Relaxed structures: Si

Hydrostatic pressure was applied to Si. The atoms and the lattice relaxed at each pressure.

Si (I-43m), at 0.5 GPa, relaxed in PBE (VASP):
{"group": "I-43m", "cell": {"a": 10.081}, "sites": [["Si", "2a", 0, 0, 0], ["Si", "8c", 0.1357, 0.1357, 0.8643], ["Si", "12d", 0, 0.25, 0.5], ["Si", "24g", 0.0845, 0.0845, 0.6431]]}

Si (I-43m), at 1 GPa, relaxed in PBE (VASP):
{"group": "I-43m", "cell": {"a": 10.061}, "sites": [["Si", "2a", 0, 0, 0], ["Si", "8c", 0.1357, 0.1357, 0.8643], ["Si", "12d", 0, 0.25, 0.5], ["Si", "24g", 0.0846, 0.0846, 0.6432]]}

Si (I-43m), at 1.5 GPa, relaxed in PBE (VASP):
{"group": "I-43m", "cell": {"a": 10.041}, "sites": [["Si", "2a", 0, 0, 0], ["Si", "8c", 0.1357, 0.1357, 0.8643], ["Si", "12d", 0, 0.25, 0.5], ["Si", "24g", 0.0846, 0.0846, 0.6432]]}

Si (I-43m), at 2 GPa, relaxed in PBE (VASP):
{"group": "I-43m", "cell": {"a": 10.022}, "sites": [["Si", "2a", 0, 0, 0], ["Si", "8c", 0.1357, 0.1357, 0.8643], ["Si", "12d", 0, 0.25, 0.5], ["Si", "24g", 0.0846, 0.0846, 0.6433]]}
